Crystal record: HfTaSi (Ima2)

HfTaSi was derived from HfWSi (Ima2; itself made from Ta2Si by substitution) by replacing W by Ta.

Method
Structure relaxed by PBEsol in the program VASP. Relaxed separately: the machine-learned potential PET-OMAD-S.

Computing times, on virtual CPUs of a shared server
Method | k-points | One run
PBEsol (VASP) | 10×10×10 | 2.7 min on 1 CPU
LAK (VASP) | 10×10×10 | 3.1 min on 4 CPUs
PET-OMAD-S | n/a | under 1 s on 1 CPU
One run is the wall time to compute the 6-atom cell from scratch, at fixed geometry with those k-points, plus any analysis of its bands, orbitals and charges, which differs between methods.

The plasma energy is the unscreened one, from the bands' slopes on the Fermi surface, which was sampled on a fine grid of its own, and not on the k-mesh. It is not the plasmon's energy, which is shifted by transitions between bands. Among metals that have been measured, Drude fits to optical data mostly come within 10% of such values for simple and noble metals. They are up to about 40% lower for transition metals and their compounds, and lower still for strongly correlated ones. The mean over directions is a root mean square. Spin-orbit coupling can matter with Hf and Ta: in tests on metals with 5d elements, it lowered the plasma energy by 5% typically and 17% at most. The product ρλ of resistivity and mean free path follows from the Fermi surface alone, which was sampled on a fine grid of its own, and not on the k-mesh. It assumes one mean free path λ for all electrons, and gives neither ρ nor λ by itself. The smaller it is, the less resistivity a thin film's or wire's surfaces add. As a guide to real films it is rough: among metals that have been measured, fits to resistivity against thickness match it for some, and are larger for most, at times tenfold. The mean over directions is a harmonic one. Spin-orbit coupling can matter with Hf and Ta: in tests on W and Pt, it raised ρλ by 10 to 25%.

Structure
The crystal is orthorhombic, Ima2 (No. 46), with a = 5.106 Å, b = 6.302 Å, c = 6.284 Å. Its sites are Si 4a (0, 0, 0.253); Hf 4b (1/4, 0.343, 0.407); Ta 4b (1/4, 0.663, 0.089).

Properties
Method | Formation energy (eV/atom) | Volume per atom (Å³) | Drude plasma energy (mean over directions), in eV | Resistivity times mean free path, ρλ (mean over directions), in 10⁻¹⁶ Ω m²
PBEsol | −0.693 | 16.85 | 3.99 | 13.8
PET-OMAD-S | −0.699 | 16.90 | n/a | n/a

It has no band gap in PBEsol, and the states at the Fermi level are mainly Ta d and Hf d.

Stability
At 0 K, PET-OMAD-S finds no imaginary vibration in a supercell of 48 atoms.